Computed properties of CaMgC4 (Cmmm)

This crystal was modelled from MgC2 (P42/mnm) by replacing 50% of the Mg by Ca in an ordered pattern.

r2SCAN: meta-GGA DFT (our DFT code), gave the structure
HSE06: hybrid DFT (VASP), at the r2SCAN geometry
PBEsol: plane-wave DFT (our DFT code), relaxed for itself

Computing times, on virtual CPUs of a shared AMD EPYC server
Method | k-points | One run
r2SCAN (our DFT code) | 6×6×5 | 16 s on 1 CPU
PBEsol (our DFT code) | 6×6×5 | 12 s on 1 CPU
SCAN (VASP) | 6×6×5 | not given
HSE12 (VASP) | 4×4×3 | not given
HSE06 (VASP) | 4×4×3 | not given
RPA@r2SCAN (VASP) | n/a | not given
HSE06+BSE (VASP) | 8×8×6 | not given
One run is the wall time to compute the 6-atom cell from scratch, at fixed geometry with those k-points, plus any analysis of its bands, orbitals and charges, which differs between methods. The time of a method with +BSE in its name includes its semilocal bands and screening, but not the run whose gap it borrows. The RPA's time for a cell covers about twenty starts of its program, on the primitive cell and several k-meshes, which count as one run.

The formation energy's elemental references include diamond-cubic C.

The crystal is orthorhombic (Cmmm). Its primitive cell in extended XYZ format, in Å:
6
Lattice="-0.271 -4.1842 0 4.1842 0.271 0 0 0 5.2047" pbc="T T T"
C 1.515 -2.398 0
C 2.398 -1.515 0
C 0.44 -0.44 2.602
C 3.473 -3.473 2.602
Ca 0 0 0
Mg 1.957 -1.957 2.602

Property | r2SCAN | HSE06 | PBEsol
Band gap (eV) | 2.28 | 3.27 | 1.69
Formation energy (eV/atom) | 0.041 | n/a | 0.300
Volume per atom (Å³) | 15.12 | n/a | 14.81
Harmonic-mean electron mass (m_e) | 0.475 | n/a | 0.463
Harmonic-mean hole mass (m_e) | 1.39 | n/a | 1.31
Mean electronic permittivity | 3.64 | n/a | 4.00

In r2SCAN the gap is indirect; the valence edge is mainly C p; the conduction edge is mainly C p and Ca d. MN12-L in the program VASP has no result, as it failed a test of convergence. Excitons were added by the Bethe-Salpeter equation (HSE06+BSE, in VASP), on r2SCAN bands moved rigidly to the gap of HSE06. In tests, such excitons' binding energies lay 10 to 90% above those of published calculations. The ions are held still. In a polar crystal their screening weakens the real binding, at times severalfold if it is well under 1 eV. The equation's k-mesh and limited bands can put its refractive index 5% off, or 10% near the absorption edge. HSE06's gap is often 1 to 3 eV too narrow in a wide-gap crystal, and about 1 eV in a thin film, which puts the excitons too low by as much, and an index up to 15% too high. In HSE06+BSE, the lowest direct exciton's binding energy is 0.57 eV and the mean refractive index at 589 nm is 2.05. The binding energy counts from the smallest direct gap, and that exciton is dark or weak. The cohesive energies that follow leave out zero-point motion and spin-orbit coupling. Auxiliary-field quantum Monte Carlo (AFQMC, in our DFT code with VASP) gives a cohesive energy of 5.52 ± 0.05 eV/atom at the r2SCAN geometry, while PBEsol gives 5.85, r2SCAN gives 5.59, Hartree-Fock gives 3.93 and the RPA on Hartree-Fock's orbitals gives 5.21.

At 0 K, r2SCAN finds it unstable, with imaginary vibration at the zone centre (down to 139i cm⁻¹). In r2SCAN it is unstable against its elements. The RPA's numerical error is about 5 meV per atom in a crystal with a clear gap and 15 in one without, or at times three times that, so it doesn't resolve smaller differences. In RPA@r2SCAN (VASP), at the r2SCAN geometry, this crystal's formation energy from the elements is 0.015 eV/atom.